Relaxed structures: Al2Cu

In Al2Cu, every Al atom was replaced by Co or Ga. Each began in the structure of Al2Cu, and the atoms and the lattice relaxed within its symmetry.

Al2Cu (P4/mmm), unstable to distortion according to a learned potential, relaxed in RPBE (GPAW):
{"group": "P4/mmm", "cell": {"a": 4.16, "c": 2.91}, "sites": [["Al", "2e", 0, 0.5, 0.5], ["Cu", "1a", 0, 0, 0]]}

Co2Cu (P4/mmm), spin-polarized, unstable to distortion according to a learned potential, relaxed in RPBE (GPAW):
{"group": "P4/mmm", "cell": {"a": 4.089, "c": 2.56}, "sites": [["Co", "2e", 0, 0.5, 0.5], ["Cu", "1a", 0, 0, 0]]}

Ga2Cu (P4/mmm), unstable to distortion according to a learned potential, relaxed in PBE (VASP):
{"group": "P4/mmm", "cell": {"a": 4.2, "c": 2.919}, "sites": [["Cu", "1a", 0, 0, 0], ["Ga", "2e", 0, 0.5, 0.5]]}

Ga2Cu (P4/mmm), unstable to distortion according to a learned potential, relaxed in RPBE (GPAW):
{"group": "P4/mmm", "cell": {"a": 4.258, "c": 2.949}, "sites": [["Cu", "1a", 0, 0, 0], ["Ga", "2e", 0, 0.5, 0.5]]}

Ga2Cu (P4/mmm), unstable to distortion according to a learned potential, relaxed in r2SCAN (GPAW):
{"group": "P4/mmm", "cell": {"a": 4.12, "c": 2.872}, "sites": [["Cu", "1a", 0, 0, 0], ["Ga", "2e", 0, 0.5, 0.5]]}

Ga2Cu (P4/mmm), held on the lattice of Al2Cu, relaxed in PBE (VASP):
{"group": "P4/mmm", "cell": {"a": 4.125, "c": 2.883}, "sites": [["Cu", "1a", 0, 0, 0], ["Ga", "2e", 0, 0.5, 0.5]]}

Ga2Cu (P4/mmm), held on the lattice of Al2Cu, relaxed in RPBE (GPAW):
{"group": "P4/mmm", "cell": {"a": 4.16, "c": 2.91}, "sites": [["Cu", "1a", 0, 0, 0], ["Ga", "2e", 0, 0.5, 0.5]]}
